Relaxed structures: InGaBi2S2

Shear strain was applied to InGaBi2S2 between [001] and [010]. The strain is the decrease of the right angle between them, in hundredths of a radian. Indices refer to the conventional cell of the ordered crystal (Cm). Only the atoms relaxed in the strained cells.

InGaBi2S2 (Cm), +1.12% shear strain between [001] and [010], relaxed in r2SCAN+D3(BJ) (our DFT code) (doubtful: two programs disagree under rVV10):
6
Lattice="-2.4658 -2.0023 -5.5739 -2.4434 1.9745 -5.5741 7.7014 0.0428 -0.0865" pbc="T T T"
Bi 0.236 0.007 -9.52
Ga 2.912 0.019 -9.216
S 3.702 0.027 -6.987
S -1.174 -0.017 -4.31
In -0.065 -0.01 -1.967
Bi 2.764 0.019 -1.703

InGaBi2S2 (Cm), +1.12% shear strain between [001] and [010], relaxed in rVV10 (our DFT code) (doubtful: two programs disagree under rVV10):
6
Lattice="-2.5609 -2.0505 -5.5509 -2.5382 2.0219 -5.5508 7.7968 0.0438 0.0031" pbc="T T T"
Bi 0.126 0.006 -9.455
Ga 2.859 0.02 -9.143
S 3.615 0.029 -6.842
S -1.173 -0.017 -4.331
In -0.109 -0.01 -1.913
Bi 2.775 0.018 -1.613

InGaBi2S2 (Cm), +1.12% shear strain between [001] and [010], relaxed in BEEF-vdW (VASP):
6
Lattice="-2.5867 -2.0433 -5.8577 -2.5634 2.0149 -5.8578 8.0159 0.0437 -0.063" pbc="T T T"
Bi 0.271 0.006 -9.952
Ga 3.008 0.02 -9.602
S 3.864 0.029 -7.363
S -1.262 -0.017 -4.472
In -0.091 -0.01 -2.129
Bi 2.807 0.018 -1.817

InGaBi2S2 (Cm), +1.12% shear strain between [001] and [010], relaxed in HSE06+D3(BJ) (our DFT code):
6
Lattice="-2.4661 -1.9835 -5.416 -2.4444 1.9559 -5.4159 7.4451 0.0424 0.0297" pbc="T T T"
Bi 0.043 0.007 -9.218
Ga 2.699 0.019 -8.911
S 3.384 0.027 -6.65
S -1.101 -0.016 -4.22
In -0.11 -0.01 -1.837
Bi 2.689 0.019 -1.57

InGaBi2S2 (Cm), +2.25% shear strain between [001] and [010], relaxed in r2SCAN+D3(BJ) (our DFT code) (doubtful: two programs disagree under rVV10):
6
Lattice="-2.4772 -2.0164 -5.5738 -2.4321 1.9604 -5.5743 7.7014 0.0859 -0.0865" pbc="T T T"
Bi 0.236 0.013 -9.52
Ga 2.913 0.038 -9.216
S 3.702 0.055 -6.987
S -1.173 -0.034 -4.31
In -0.065 -0.021 -1.967
Bi 2.764 0.037 -1.703

InGaBi2S2 (Cm), +2.25% shear strain between [001] and [010], relaxed in rVV10 (our DFT code) (doubtful: two programs disagree under rVV10):
6
Lattice="-2.5724 -2.0649 -5.5509 -2.5267 2.0075 -5.5508 7.7968 0.088 0.0031" pbc="T T T"
Bi 0.127 0.012 -9.455
Ga 2.859 0.04 -9.143
S 3.614 0.058 -6.841
S -1.173 -0.035 -4.331
In -0.109 -0.02 -1.912
Bi 2.775 0.036 -1.613

InGaBi2S2 (Cm), +2.25% shear strain between [001] and [010], relaxed in BEEF-vdW (VASP):
6
Lattice="-2.5985 -2.0577 -5.8576 -2.5516 2.0005 -5.8579 8.0159 0.0877 -0.063" pbc="T T T"
Bi 0.271 0.011 -9.952
Ga 3.008 0.04 -9.603
S 3.864 0.058 -7.363
S -1.261 -0.034 -4.472
In -0.091 -0.02 -2.128
Bi 2.807 0.036 -1.817

InGaBi2S2 (Cm), +2.25% shear strain between [001] and [010], relaxed in HSE06+D3(BJ) (our DFT code):
6
Lattice="-2.477 -1.9974 -5.416 -2.4334 1.9419 -5.4158 7.4451 0.0851 0.0297" pbc="T T T"
Bi 0.044 0.013 -9.219
Ga 2.699 0.039 -8.911
S 3.384 0.054 -6.65
S -1.101 -0.034 -4.219
In -0.11 -0.021 -1.837
Bi 2.688 0.038 -1.57

InGaBi2S2 (Cm), +3.38% shear strain between [001] and [010], relaxed in r2SCAN+D3(BJ) (our DFT code) (doubtful: two programs disagree under rVV10):
6
Lattice="-2.4885 -2.0305 -5.5737 -2.4207 1.9463 -5.5744 7.7014 0.129 -0.0865" pbc="T T T"
Bi 0.237 0.019 -9.521
Ga 2.913 0.058 -9.216
S 3.702 0.083 -6.987
S -1.173 -0.051 -4.31
In -0.065 -0.031 -1.966
Bi 2.763 0.056 -1.704

InGaBi2S2 (Cm), +3.38% shear strain between [001] and [010], relaxed in rVV10 (our DFT code) (doubtful: two programs disagree under rVV10):
6
Lattice="-2.5839 -2.0793 -5.5509 -2.5152 1.9931 -5.5508 7.7968 0.1321 0.0031" pbc="T T T"
Bi 0.127 0.018 -9.456
Ga 2.86 0.06 -9.144
S 3.614 0.087 -6.841
S -1.172 -0.052 -4.331
In -0.11 -0.03 -1.911
Bi 2.774 0.055 -1.613

InGaBi2S2 (Cm), +3.38% shear strain between [001] and [010], relaxed in BEEF-vdW (VASP):
6
Lattice="-2.6103 -2.0721 -5.8575 -2.5398 1.9861 -5.858 8.0159 0.1317 -0.063" pbc="T T T"
Bi 0.272 0.017 -9.953
Ga 3.008 0.061 -9.603
S 3.863 0.086 -7.363
S -1.261 -0.052 -4.472
In -0.091 -0.03 -2.128
Bi 2.807 0.054 -1.817

InGaBi2S2 (Cm), +3.38% shear strain between [001] and [010], relaxed in HSE06+D3(BJ) (our DFT code):
6
Lattice="-2.488 -2.0114 -5.4161 -2.4224 1.9279 -5.4158 7.4451 0.1278 0.0297" pbc="T T T"
Bi 0.044 0.018 -9.219
Ga 2.699 0.058 -8.912
S 3.384 0.082 -6.65
S -1.099 -0.049 -4.219
In -0.111 -0.031 -1.836
Bi 2.687 0.055 -1.57

InGaBi2S2 (Cm), +3.38% shear strain between [001] and [010], relaxed in LDA (CP2K):
6
Lattice="-2.5187 -2.02 -5.3997 -2.4521 1.9362 -5.3995 7.5599 0.1284 0.0211" pbc="T T T"
Bi 0.102 0.018 -9.183
Ga 2.749 0.057 -8.871
S 3.486 0.084 -6.63
S -1.153 -0.051 -4.216
In -0.107 -0.03 -1.865
Bi 2.69 0.055 -1.569
